FeNiI4 (P21/m)

The starting structure is that of NiI2 (R-3m), with 1/2 of the Ni replaced by Fe in one ordered arrangement.

Our DFT code relaxed the cell in rVV10, with our DFT code's soft PAW datasets, plane waves to 420 eV, Gaussian smearing of 0.02 eV.

Computing times, on virtual CPUs of a shared Intel Xeon (Granite Rapids) server
Method | k-points | One run
rVV10 (our DFT code) | 3×6×2 | 58 s on 16 CPUs
r2SCAN (VASP) | 3×6×2 | not given
One run is the wall time to compute the 12-atom cell from scratch, at fixed geometry with those k-points, plus any analysis of its bands, orbitals and charges, which differs between methods.

rVV10 often misses the gap of magnetic compounds like this one. The formation energy's elemental references include the I2 molecule. Bulk FeNiI4 was computed with parallel spins. At its relaxed geometry under rVV10, one antiparallel start ends within 15 meV per magnetic atom, so the true order is left open. The geometry comes from the rVV10 functional, which tends to make lattice constants too large, by up to about 3%. A review of the runs doubts the band gap and formation energy from r2SCAN (VASP), as the run may have ended in a false, metastable or unconverged electronic or spin state.

The crystal is monoclinic (P21/m). Its primitive cell in POSCAR format:
FeNiI4
1.0
8.1207 0 0.2642
0 3.9971 0
-0.5021 0 11.3805
Fe Ni I
2 2 8
Direct
0.6204 0.75 0.6208
0.3796 0.25 0.3792
0.1247 0.75 0.1235
0.8753 0.25 0.8765
0.1314 0.75 0.3685
0.1118 0.75 0.8811
0.8882 0.25 0.1189
0.8686 0.25 0.6315
0.6381 0.75 0.8732
0.6269 0.75 0.3735
0.3731 0.25 0.6265
0.3619 0.25 0.1268

Fe has 6 I at 2.82 to 2.88 Å; Ni has 6 I at 2.76 to 2.79 Å.

Property | rVV10
Formation energy (eV/atom) | −0.432
Spin moment per atom (μB) | 1.00
Volume per atom (Å³) | 30.83

It has no band gap in rVV10. LDA in the program GPAW has no result, as it didn't converge within the allowed steps. Local-orbital LDA in the program CP2K has no result, as it didn't converge within the allowed steps.